Computed properties of CaCdBe6S8 (P-42m)

This crystal was built from MgCdZn6S8 (P-42m; itself made from CdZn3Se4 by substitution) by replacing Mg by Ca, then replacing Zn by Be.

How was it computed?
r2SCAN: meta-GGA DFT (VASP), gave the structure
PBE: plane-wave DFT (VASP), relaxed for itself
MACE-MPA-0: machine-learned potential, relaxed for itself

Computing times, on virtual CPUs of a shared server
Method | k-points | One run
r2SCAN (VASP) | 5×5×3 | 4 min on 2 CPUs
PBE (VASP) | 5×5×3 | 2.5 min on 1 CPU
rSCAN (VASP) | 5×5×3 | 8 min on 1 CPU
MACE-MPA-0 | n/a | under 1 s on 1 CPU
One run is the wall time to compute the 16-atom cell from scratch, at fixed geometry with those k-points, plus any analysis of its bands, orbitals and charges, which differs between methods.

The formation energy's elemental references include the S8 molecule.

What does the calculation predict?
Band gap (eV): r2SCAN gives 3.41, PBE gives 3.02
Formation energy (eV/atom): r2SCAN gives −1.107, PBE gives −0.936, MACE-MPA-0 gives −0.940
Volume per atom (Å³): r2SCAN gives 17.56, PBE gives 17.65, MACE-MPA-0 gives 17.66
Bulk modulus (GPa): MACE-MPA-0 gives 71
Harmonic-mean electron mass (m_e): r2SCAN gives 0.558, PBE gives 0.577
Harmonic-mean hole mass (m_e): r2SCAN gives 0.97, PBE gives 0.94

In r2SCAN the gap is direct; the valence edge is mainly S p; the conduction edge is mainly Be p and Ca d.

What is known of its stability?
At 0 K, MACE-MPA-0 finds no imaginary vibration in a supercell of 64 atoms.

Where are the atoms?
The crystal is tetragonal, P-42m (No. 111), with a = 5.196 Å, c = 10.408 Å. Its sites are Ca 1a (0, 0, 0); S 4n (0.273, 0.273, 0.3659), 4n (0.281, 0.719, 0.1435); Be 1d (1/2, 1/2, 0), 4m (0, 1/2, 0.2546), 1b (1/2, 1/2, 1/2); Cd 1c (0, 0, 1/2). Ca has 4 S at 2.55 Å; Be has 4 S at 2.18 to 2.19 Å; Cd has 4 S at 2.44 Å.